Relaxed structures: ZrN

Shear strain was applied to ZrN between [11-20] and [0001]. The strain is the decrease of the right angle between them, in hundredths of a radian. Only the atoms relaxed in the strained cells.

ZrN (P63/mmc), relaxed in PBE (GPAW):
{"group": "P6_3/mmc", "cell": {"a": 3.185, "c": 5.481}, "sites": [["N", "2a", 0, 0, 0], ["Zr", "2c", "1/3", "2/3", 0.25]]}

ZrN (P63/mmc), +0.75% shear strain between [11-20] and [0001], relaxed in PBE (GPAW):
{"group": "C2/c", "cell": {"a": 3.185, "b": 5.516, "c": 5.484, "beta": 90.43}, "sites": [["N", "4a", 0, 0, 0], ["Zr", "4e", 0, 0.3333, 0.75]]}

ZrN (P63/mmc), +1.5% shear strain between [11-20] and [0001], relaxed in PBE (GPAW):
{"group": "C2/c", "cell": {"a": 3.185, "b": 5.516, "c": 5.484, "beta": 90.86}, "sites": [["N", "4a", 0, 0, 0], ["Zr", "4e", 0, 0.3333, 0.75]]}

ZrN (P63/mmc), +2.25% shear strain between [11-20] and [0001], relaxed in PBE (GPAW):
{"group": "C2/c", "cell": {"a": 3.185, "b": 5.516, "c": 5.484, "beta": 91.29}, "sites": [["N", "4a", 0, 0, 0], ["Zr", "4e", 0, 0.3332, 0.75]]}
